Relaxed structures: ScB2

Superlattices of ScB2 and AlB2 were built with (0001) interfaces. Each has n planes of Sc and then n of Al, and n was varied. Each stands free: its atoms and lattice relaxed, so the two kinds of layer share one in-plane lattice. The two pure crystals are given unstrained, in the same structure.

ScB2 (P6/mmm), relaxed in mBEEF (VASP):
{"group": "P6/mmm", "cell": {"a": 3.135, "c": 3.541}, "sites": [["B", "2d", "1/3", "2/3", 0.5], ["Sc", "1a", 0, 0, 0]]}

ScAlB4 (P6/mmm), 1 + 1 superlattice, relaxed in PBEsol (our DFT code):
{"group": "P6/mmm", "cell": {"a": 3.053, "c": 6.73}, "sites": [["Al", "1a", 0, 0, 0], ["B", "4h", "1/3", "2/3", 0.2368], ["Sc", "1b", 0, 0, 0.5]]}

ScAlB4 (P6/mmm), 1 + 1 superlattice, relaxed in r2SCAN+D3(BJ) (our DFT code):
{"group": "P6/mmm", "cell": {"a": 3.048, "c": 6.739}, "sites": [["Al", "1a", 0, 0, 0], ["B", "4h", "1/3", "2/3", 0.2351], ["Sc", "1b", 0, 0, 0.5]]}

ScAlB4 (P6/mmm), 1 + 1 superlattice, relaxed in mBEEF (VASP):
{"group": "P6/mmm", "cell": {"a": 3.053, "c": 6.81}, "sites": [["Al", "1a", 0, 0, 0], ["B", "4h", "1/3", "2/3", 0.2341], ["Sc", "1b", 0, 0, 0.5]]}

ScAlB4 (P6/mmm), 2 + 2 superlattice, relaxed in r2SCAN (our DFT code):
{"group": "P6/mmm", "cell": {"a": 3.061, "c": 13.585}, "sites": [["Al", "2e", 0, 0, 0.123], ["B", "2c", "1/3", "2/3", 0], ["B", "2d", "1/3", "2/3", 0.5], ["B", "4h", "1/3", "2/3", 0.237], ["Sc", "2e", 0, 0, 0.3704]]}

ScAlB4 (P6/mmm), 2 + 2 superlattice, relaxed in PBEsol (our DFT code):
{"group": "P6/mmm", "cell": {"a": 3.054, "c": 13.483}, "sites": [["Al", "2e", 0, 0, 0.1235], ["B", "2c", "1/3", "2/3", 0], ["B", "2d", "1/3", "2/3", 0.5], ["B", "4h", "1/3", "2/3", 0.2386], ["Sc", "2e", 0, 0, 0.3708]]}

ScAlB4 (P6/mmm), 2 + 2 superlattice, relaxed in r2SCAN+D3(BJ) (our DFT code):
{"group": "P6/mmm", "cell": {"a": 3.048, "c": 13.511}, "sites": [["Al", "2e", 0, 0, 0.1229], ["B", "2c", "1/3", "2/3", 0], ["B", "2d", "1/3", "2/3", 0.5], ["B", "4h", "1/3", "2/3", 0.2369], ["Sc", "2e", 0, 0, 0.3703]]}

ScAlB4 (P6/mmm), 2 + 2 superlattice, relaxed in mBEEF (VASP):
{"group": "P6/mmm", "cell": {"a": 3.054, "c": 13.64}, "sites": [["Al", "2e", 0, 0, 0.123], ["B", "2c", "1/3", "2/3", 0], ["B", "2d", "1/3", "2/3", 0.5], ["B", "4h", "1/3", "2/3", 0.2363], ["Sc", "2e", 0, 0, 0.3702]]}

AlB2 (P6/mmm), relaxed in mBEEF (VASP):
{"group": "P6/mmm", "cell": {"a": 2.985, "c": 3.291}, "sites": [["Al", "1a", 0, 0, 0], ["B", "2d", "1/3", "2/3", 0.5]]}
